In3B2P5 (P4/mmm)

This crystal was modelled from In3Ga2Sb5 (P4/mmm; itself made from InSb by substitution) by replacing Sb by P, then replacing Ga by B.

How was it computed?
VASP relaxed the cell in r2SCAN, with PBE PAW potentials (B, P, In_d), a 520 eV cutoff, Gaussian smearing of 0.1 eV. A copy was also relaxed with PBEsol (VASP) and the machine-learned potential PET-OMat-S.

Computing times, on virtual CPUs of a shared Intel Xeon server
Method | k-points | One run
r2SCAN (VASP) | 9×9×2 | 11 min on 1 CPU
PBEsol (VASP) | 9×9×2 | 2.6 min on 1 CPU
HSE06 (VASP) | 10×10×2 | 26 min on 16 CPUs
PET-OMat-S | n/a | under 1 s on 1 CPU
One run is the wall time to compute the 10-atom cell from scratch, at fixed geometry with those k-points, plus any analysis of its bands, orbitals and charges, which differs between methods. HSE06 (VASP) takes its exact exchange from every second k-point along each axis.

An atom moved by 0.9 Å as the cell relaxed, so its bonds may not be those that it was built with. The cell's proportions changed by 38% as it relaxed. A machine-learned potential finds that this structure, once disturbed, distorts and gains at least 415 meV per atom. The formation energy's elemental references include orthorhombic P. Optical values are for the mean permittivity over polarisations, from direct transitions, broadened by 0.1 eV or more, and lack excitons, local fields and phonons. They have a k-mesh of their own (16×16×4), which can leave them a few per cent off. Free electrons have Gaussian fillings of 0.2 eV here, and an assumed damping of 0.1 eV. In tests on known metals, the reflectance of orange or red light was typically 5 points off, but up to 30 in coloured ones such as copper and gold.

What does the calculation predict?
Property | r2SCAN | PBEsol | PET-OMat-S
Formation energy (eV/atom) | 0.543 | 0.449 | 0.522
Volume per atom (Å³) | 17.34 | 16.63 | 17.44
Reflectance at 589 nm (%) | 74.5 | 78.8 | n/a
Refractive index at 589 nm | 2.83 | 2.54 | n/a

It has no band gap in r2SCAN, and the states at the Fermi level are mainly P p and In p. It has none in HSE06 either.

What is known of its stability?
At 0 K, PET-OMat-S finds it unstable, with imaginary vibration at the zone centre (down to 94i cm⁻¹). In r2SCAN it is unstable against its elements.

Where are the atoms?
The crystal is tetragonal (P4/mmm). Its primitive cell in POSCAR format:
In3B2P5
1.0
2.9604 0 0
0 2.9604 0
0 0 19.7799
B In P
2 3 5
Direct
0 0 0.2605
0 0 0.7395
0 0 0
0 0 0.3854
0 0 0.6146
0.5 0.5 0.1352
0.5 0.5 0.2443
0.5 0.5 0.5
0.5 0.5 0.7557
0.5 0.5 0.8648